Relaxed structures: La4AsTe3

In La4AsTe3, every La atom was replaced by Sc or Y. Each began in the structure of La4AsTe3, and the atoms and the lattice relaxed within its symmetry.

La4AsTe3 (Cmmm), relaxed in BEEF-vdW (VASP):
{"group": "Cmmm", "cell": {"a": 9.187, "b": 12.904, "c": 4.529}, "sites": [["As", "2c", 0, 0.5, 0.5], ["La", "4g", 0.2268, 0.5, 0], ["La", "4j", 0, 0.2627, 0.5], ["Te", "2d", 0, 0, 0.5], ["Te", "4e", 0.25, 0.25, 0]]}

La4AsTe3 (Cmmm), relaxed in LDA (Quantum ESPRESSO):
{"group": "Cmmm", "cell": {"a": 8.928, "b": 12.56, "c": 4.416}, "sites": [["As", "2c", 0, 0.5, 0.5], ["La", "4g", 0.2306, 0.5, 0], ["La", "4j", 0, 0.2607, 0.5], ["Te", "2d", 0, 0, 0.5], ["Te", "4e", 0.25, 0.25, 0]]}

Sc4AsTe3 (Cmmm), relaxed in PBEsol (VASP):
{"group": "Cmmm", "cell": {"a": 8.166, "b": 11.456, "c": 4.005}, "sites": [["As", "2c", 0, 0.5, 0.5], ["Sc", "4g", 0.2193, 0.5, 0], ["Sc", "4j", 0, 0.2691, 0.5], ["Te", "2d", 0, 0, 0.5], ["Te", "4e", 0.25, 0.25, 0]]}

Sc4AsTe3 (Cmmm), relaxed in LDA (Quantum ESPRESSO):
{"group": "Cmmm", "cell": {"a": 8.061, "b": 11.327, "c": 3.969}, "sites": [["As", "2c", 0, 0.5, 0.5], ["Sc", "4g", 0.2207, 0.5, 0], ["Sc", "4j", 0, 0.2681, 0.5], ["Te", "2d", 0, 0, 0.5], ["Te", "4e", 0.25, 0.25, 0]]}

Y4AsTe3 (Cmmm), relaxed in BEEF-vdW (VASP):
{"group": "Cmmm", "cell": {"a": 8.737, "b": 12.246, "c": 4.276}, "sites": [["As", "2c", 0, 0.5, 0.5], ["Te", "2d", 0, 0, 0.5], ["Te", "4e", 0.25, 0.25, 0], ["Y", "4g", 0.2201, 0.5, 0], ["Y", "4j", 0, 0.2684, 0.5]]}

Y4AsTe3 (Cmmm), relaxed in LDA (Quantum ESPRESSO):
{"group": "Cmmm", "cell": {"a": 8.492, "b": 11.917, "c": 4.174}, "sites": [["As", "2c", 0, 0.5, 0.5], ["Te", "2d", 0, 0, 0.5], ["Te", "4e", 0.25, 0.25, 0], ["Y", "4g", 0.2243, 0.5, 0], ["Y", "4j", 0, 0.2653, 0.5]]}

Sc4AsTe3 (Cmmm), held on the lattice of La4AsTe3, relaxed in PBEsol (VASP):
{"group": "Cmmm", "cell": {"a": 9.0, "b": 12.65, "c": 4.443}, "sites": [["As", "2c", 0, 0.5, 0.5], ["Sc", "4g", 0.2064, 0.5, 0], ["Sc", "4j", 0, 0.2802, 0.5], ["Te", "2d", 0, 0, 0.5], ["Te", "4e", 0.25, 0.25, 0]]}

Sc4AsTe3 (Cmmm), held on the lattice of La4AsTe3, relaxed in LDA (Quantum ESPRESSO):
{"group": "Cmmm", "cell": {"a": 8.929, "b": 12.561, "c": 4.416}, "sites": [["As", "2c", 0, 0.5, 0.5], ["Sc", "4g", 0.2072, 0.5, 0], ["Sc", "4j", 0, 0.2798, 0.5], ["Te", "2d", 0, 0, 0.5], ["Te", "4e", 0.25, 0.25, 0]]}

Sc4AsTe3 (Cmmm), held on the lattice of La4AsTe3, relaxed in r2SCAN (VASP):
{"group": "Cmmm", "cell": {"a": 9.148, "b": 12.85, "c": 4.508}, "sites": [["As", "2c", 0, 0.5, 0.5], ["Sc", "4g", 0.2059, 0.5, 0], ["Sc", "4j", 0, 0.2821, 0.5], ["Te", "2d", 0, 0, 0.5], ["Te", "4e", 0.25, 0.25, 0]]}
